Triclinic Os9O10 from first principles

This crystal was derived from Fe9O10 (P-1) by replacing Fe by Os.

Our DFT code relaxed the cell in r2SCAN, with our DFT code's soft PAW datasets, plane waves to 500 eV, Gaussian smearing of 0.1 eV. That geometry also served for the hybrid HSE06 (our DFT code). A copy was also relaxed with PBEsol (our DFT code).

Computing times, on virtual CPUs of a shared AMD EPYC server
Method | k-points | One run
r2SCAN (our DFT code) | 7×6×5 | 1.8 min on 2 CPUs
r2SCAN (VASP) | 7×6×5 | not given
PBEsol (our DFT code) | 7×6×5 | 82 s on 2 CPUs
r2SCAN (our DFT code, second run) | 7×6×5 | 68 s on 2 CPUs
MS0 (VASP) | 7×6×5 | not given
HSE06 (our DFT code) | 7×6×5 | 84 s on 12 CPUs
One run is the wall time to compute the 19-atom cell from scratch, at fixed geometry with those k-points, plus any analysis of its bands, orbitals and charges, which differs between methods.

An atom moved by 1.5 Å as the cell relaxed, so its bonds may not be those that it was built with. The cell's proportions changed by 51% as it relaxed. HSE06 tends to make a metal's bands too wide and its moments too large, so a GGA is often nearer to measurement. The density of states is a broadened average over interpolated bands, and can be 20% or more from the value at the Fermi level itself.

The crystal is triclinic, P-1 (No. 2), with a = 5.254 Å, b = 5.397 Å, c = 8.329 Å, α = 100.5°, β = 91.8°, γ = 109.4°. Its sites are O 2i (0.780, 0.141, 0.558), 2i (0.362, 0.250, 0.713), 2i (0.272, 0.363, 0.023), 2i (0.263, 0.807, 0.055), 2i (0.224, 0.372, 0.426); Os 1a (0, 0, 0), 2i (0.836, 0.160, 0.317), 2i (0.314, 0.096, 0.273), 2i (0.209, 0.578, 0.251), 2i (0.686, 0.432, 0.158).

Property | Method and value
Formation energy (eV/atom) | r2SCAN gives −0.262, PBEsol gives −0.231
Volume per atom (Å³) | r2SCAN gives 11.47, PBEsol gives 11.34
Bulk modulus (GPa) | PBEsol gives 237
Density of states within 0.4 eV of E_F (states/eV per atom) | r2SCAN gives 0.58, HSE06 gives 0.38, PBEsol gives 0.61
Shear modulus (GPa) | PBEsol gives 72

It has no band gap in r2SCAN, and the states at the Fermi level are mainly Os d. It has none in HSE06 either. The machine-learned potential MACE-MPA-0 disagrees on the bulk modulus, giving 165 GPa.

At 0 K, PBEsol finds no imaginary vibration at the zone centre.